Relaxed structures from a DFT study of B on O's site in MgO (Fm-3m)

They can include metastable forms and reference structures, such as a clean host or a free molecule. Learned potentials proposed many of the starting structures, and made any amorphous part.

A periodic cell (BMg39O38, charge -2, net moment 1 μB), relaxed in DD-RSH-CAM:
78
Lattice="-6.306 4.204 6.306 -6.306 -6.306 4.204 6.306 4.204 6.306" pbc="T T T"
O -2.115 -2.112 2.092
O -0.082 -0.079 2.106
Mg -2.104 -0.007 2.105
O -4.202 -2.023 4.116
Mg -6.291 -6.291 4.219
Mg -4.24 -4.235 4.172
Mg -2.122 -2.122 4.223
Mg -4.2 -0.003 4.189
O -2.105 0.007 4.197
Mg 0.022 0.025 4.182
O -4.202 2.071 4.176
Mg -2.103 2.106 4.209
Mg 2.141 2.138 4.233
O -0.072 2.108 4.274
O -4.205 4.082 6.188
Mg -6.335 -4.171 6.268
B -4.203 -4.201 6.304
Mg -4.234 -2.067 6.334
O -6.426 -1.98 6.302
O -2.018 -2.018 6.299
Mg -6.326 0.019 6.302
O -4.207 0.012 6.299
Mg -2.09 0.005 6.292
O 0.016 0.014 6.313
O -6.285 2.09 6.326
Mg -4.198 2.083 6.297
O -2.105 2.083 6.308
Mg -0.004 2.111 6.305
O 2.107 2.117 6.317
O 4.198 4.212 6.317
O -8.412 -2.104 8.401
Mg -6.288 -2.11 8.389
Mg -2.115 -2.112 8.39
Mg -8.402 -0.005 8.406
O -6.3 0.024 8.404
Mg -4.207 0.024 8.414
O -2.12 0.016 8.385
Mg -0.016 -0.007 8.388
Mg -6.316 2.102 8.418
O -4.199 2.094 8.412
Mg -2.08 2.087 8.409
O 0.024 2.085 8.389
Mg 2.104 2.1 8.4
O -1.98 4.087 8.409
Mg -4.172 4.173 8.377
Mg 0.018 4.185 8.41
O 2.106 4.222 8.384
O -4.202 -1.975 8.523
O -8.334 -0.001 10.437
O -0.115 -0.001 10.392
Mg -8.424 -2.089 10.526
O -6.3 -2.096 10.514
Mg -4.204 -2.078 10.519
Mg -6.303 0.001 10.502
O -4.204 0.036 10.535
Mg -2.117 0.002 10.491
O -6.3 2.099 10.513
Mg -4.206 2.11 10.521
O -2.115 2.102 10.51
Mg 0.013 2.089 10.523
Mg -2.113 4.222 10.494
O 0.015 4.209 10.507
Mg 0.018 6.309 10.526
O -4.204 4.13 10.595
O -1.984 6.311 10.625
Mg -8.376 -0.029 12.647
O -6.291 -0.003 12.613
Mg -4.203 0.002 12.611
O -2.115 0.007 12.608
Mg -6.303 2.113 12.606
O -4.206 2.089 12.633
Mg -2.119 2.126 12.608
Mg -4.204 4.211 12.616
O -2.124 4.226 12.628
Mg -2.083 6.318 12.629
O -6.297 2.099 14.7
Mg -4.202 2.083 14.702
O -4.207 4.194 14.699

A periodic cell (BMg39O38, charge -3), relaxed in DD-RSH-CAM:
78
Lattice="-6.306 4.204 6.306 -6.306 -6.306 4.204 6.306 4.204 6.306" pbc="T T T"
O -2.123 -2.12 2.081
O -0.128 -0.128 2.105
Mg -2.114 -0.014 2.104
O -4.203 -1.976 4.064
Mg -6.283 -6.28 4.229
Mg -4.2 -4.203 4.206
Mg -2.123 -2.127 4.225
Mg -4.202 0.006 4.184
O -2.112 0.011 4.197
Mg 0.024 0.029 4.18
O -4.203 2.068 4.174
Mg -2.115 2.108 4.219
Mg 2.099 2.106 4.199
O -0.129 2.109 4.334
O -4.203 4.068 6.181
Mg -6.304 -4.2 6.301
B -4.203 -4.202 6.305
Mg -4.202 -2.103 6.3
O -6.435 -1.97 6.3
O -1.971 -1.97 6.3
Mg -6.321 0.017 6.293
O -4.203 0.008 6.292
Mg -2.085 0.017 6.294
O 0.023 0.023 6.324
O -6.281 2.085 6.324
Mg -4.202 2.082 6.307
O -2.123 2.085 6.325
Mg -0.015 2.116 6.321
O 2.104 2.116 6.311
O -8.418 -2.106 8.398
Mg -6.281 -2.123 8.38
Mg -2.124 -2.124 8.38
Mg -8.391 -0.009 8.391
O -6.282 0.021 8.386
Mg -4.204 0.024 8.404
O -2.125 0.022 8.386
Mg -0.016 -0.009 8.392
Mg -6.321 2.09 8.417
O -4.203 2.099 8.419
Mg -2.085 2.09 8.418
O 0.024 2.084 8.388
Mg 2.104 2.103 8.384
O -1.971 4.077 8.411
Mg -4.204 4.21 8.408
Mg 0.015 4.19 8.41
O 2.103 4.234 8.37
O -4.203 -1.962 8.531
O -8.276 -0.002 10.377
O -0.13 -0.002 10.379
Mg -8.429 -2.077 10.535
O -6.294 -2.094 10.517
Mg -4.204 -2.082 10.512
O -2.113 -2.094 10.517
Mg -6.291 -0.001 10.492
O -4.202 0.039 10.537
Mg -2.115 -0.001 10.492
O -6.294 2.096 10.514
Mg -4.204 2.101 10.526
O -2.114 2.096 10.514
Mg 0.023 2.078 10.531
Mg -2.123 4.233 10.485
O 0.014 4.215 10.503
Mg 0.015 6.312 10.525
O -4.203 4.083 10.648
O -1.97 6.313 10.639
Mg -8.408 0.001 12.612
O -6.291 0.003 12.611
Mg -4.203 0.002 12.611
O -2.114 0.002 12.611
Mg -6.291 2.121 12.607
O -4.203 2.076 12.648
Mg -2.115 2.121 12.607
Mg -4.204 4.208 12.633
O -2.124 4.227 12.629
Mg -2.084 6.32 12.625
O -6.292 2.099 14.705
Mg -4.202 2.087 14.71
O -4.203 4.194 14.707

A periodic cell (BMg39O38, charge +4, atomic moments summing to 0.5 μB), relaxed in r2SCAN:
78
Lattice="-6.306 4.204 6.306 -6.306 -6.306 4.204 6.306 4.204 6.306" pbc="T T T"
O -2.101 -2.117 2.099
Mg -2.115 -0.015 2.124
O 0.028 0.023 2.121
Mg -4.213 -4.22 4.041
Mg -2.124 -2.136 4.122
O -4.221 -2.139 4.187
O -2.127 -0.057 4.236
Mg -0.057 -0.063 4.204
Mg -4.21 0.037 4.161
O -4.197 2.107 4.202
Mg -2.137 2.093 4.201
O -0.03 2.091 4.176
Mg 1.894 1.901 4.419
Mg -4.414 -1.877 6.105
Mg -6.474 -4.218 6.301
O -6.337 -2.132 6.288
O -4.218 0.036 6.289
O -0.04 -0.041 6.294
Mg -6.367 0.053 6.278
Mg -2.119 0.083 6.297
O -6.351 2.125 6.265
Mg -4.218 2.111 6.286
O -2.118 2.113 6.298
Mg -0.053 2.103 6.333
O 2.088 2.098 6.33
Mg -2.117 4.168 6.256
O 4.2 4.199 6.344
Mg -6.255 4.204 6.366
Mg 2.1 4.189 6.391
O -2.323 -2.325 6.467
B -3.079 -3.075 7.427
O -4.033 -2.318 8.18
O -8.431 -2.103 8.382
Mg -6.405 -2.122 8.378
Mg -8.407 -0.016 8.369
O -6.285 -0.046 8.366
O -2.101 0.021 8.394
Mg 0.041 0.041 8.376
Mg -4.205 0.065 8.376
Mg -6.324 2.079 8.402
O -4.227 2.073 8.396
Mg -2.105 2.093 8.398
O -0.01 2.096 8.4
Mg 2.092 2.095 8.398
Mg -4.211 4.048 8.409
O -2.125 4.189 8.4
Mg 0.039 4.157 8.405
O 2.102 4.185 8.42
Mg -1.845 -1.867 8.658
O -2.32 6.485 10.29
O -4.199 -0.057 10.449
Mg -6.261 -0.028 10.441
O -6.284 -2.117 10.464
O -8.434 -0.016 10.482
Mg -2.13 0.036 10.548
O 0.021 -0.012 10.535
O -6.35 2.06 10.528
Mg -4.221 2.063 10.503
O -2.123 2.081 10.495
Mg -0.05 2.086 10.468
Mg -2.123 4.115 10.488
O -4.219 4.18 10.48
O -0.041 4.23 10.495
Mg 0.09 6.312 10.495
O -10.506 -2.067 10.55
Mg -8.177 -0.196 12.407
O -6.265 -0.014 12.599
Mg -4.195 -0.015 12.6
O -2.147 -0.017 12.615
Mg -6.215 2.08 12.601
O -4.196 2.085 12.585
Mg -2.137 2.103 12.595
Mg -4.207 4.155 12.627
O -2.124 4.241 12.555
Mg -2.12 6.314 12.691
O -6.263 2.1 14.703
Mg -4.187 2.089 14.692
O -4.202 4.196 14.668
